Relaxed structures: Mn4ZnN3

The amount of O in Mn4ZnN3 was varied, by putting it in place of one N atom (site 1 of 2) in cells of 48 and 16 atoms. In each cell the atoms and the lattice relaxed.

O substituting for N (site 1 of 2) in Mn4ZnN3 (P63/mmc), 5.56% O, spin-polarized, relaxed in r2SCAN:
{"group": "P-31m", "cell": {"a": 5.104, "c": 22.805}, "sites": [["Mn", "2e", 0, 0, 0.1578], ["Mn", "2e", 0, 0, 0.3424], ["Mn", "4h", "1/3", "2/3", 0.1593], ["Mn", "4h", "1/3", "2/3", 0.3422], ["Mn", "6k", 0, 0.3334, 0.5528], ["Mn", "6k", 0, 0.3406, 0.9453], ["N", "1b", 0, 0, 0.5], ["N", "2c", "1/3", "2/3", 0], ["N", "2d", "1/3", "2/3", 0.5], ["N", "6k", 0, 0.3302, 0.1062], ["N", "6k", 0, 0.3333, 0.3953], ["O", "1a", 0, 0, 0], ["Zn", "6k", 0, 0.33, 0.7495]]}

O substituting for N (site 1 of 2) in Mn4ZnN3 (P63/mmc), 5.56% O, spin-polarized, relaxed in PBEsol:
{"group": "P-31m", "cell": {"a": 4.886, "c": 21.906}, "sites": [["Mn", "2e", 0, 0, 0.1544], ["Mn", "2e", 0, 0, 0.3464], ["Mn", "4h", "1/3", "2/3", 0.1559], ["Mn", "4h", "1/3", "2/3", 0.3462], ["Mn", "6k", 0, 0.3333, 0.5548], ["Mn", "6k", 0, 0.3535, 0.9433], ["N", "1b", 0, 0, 0.5], ["N", "2c", "1/3", "2/3", 0], ["N", "2d", "1/3", "2/3", 0.5], ["N", "6k", 0, 0.3311, 0.1102], ["N", "6k", 0, 0.3336, 0.3905], ["O", "1a", 0, 0, 0], ["Zn", "6k", 0, 0.3324, 0.7493]]}

O substituting for N (site 1 of 2) in Mn4ZnN3 (P63/mmc), 16.7% O, spin-polarized, relaxed in r2SCAN:
16
Lattice="2.9535 0 0 -1.4768 2.5578 0 0 0 22.9278" pbc="T T T"
O 0 0 0
Mn 0 1.705 1.338
N 1.477 0.853 2.527
Mn 0 0 3.685
Zn 0 1.705 5.775
Mn 0 0 7.867
N 1.477 0.853 9.079
Mn 0 1.705 10.261
N 0 0 11.464
Mn 1.477 0.853 12.667
N 0 1.705 13.849
Mn 0 0 15.061
Zn 1.477 0.853 17.153
Mn 0 0 19.243
N 0 1.705 20.401
Mn 1.477 0.853 21.59

O substituting for N (site 1 of 2) in Mn4ZnN3 (P63/mmc), 16.7% O, spin-polarized, relaxed in PBEsol:
16
Lattice="2.8253 0 0 -1.4127 2.4468 0 0 0 22.0246" pbc="T T T"
O 0 0 0
Mn 0 1.631 1.372
N 1.413 0.816 2.467
Mn 0 0 3.479
Zn 0 1.631 5.559
Mn 0 0 7.651
N 1.413 0.816 8.616
Mn 0 1.631 9.814
N 0 0 11.012
Mn 1.413 0.816 12.211
N 0 1.631 13.409
Mn 0 0 14.373
Zn 1.413 0.816 16.465
Mn 0 0 18.546
N 0 1.631 19.558
Mn 1.413 0.816 20.653
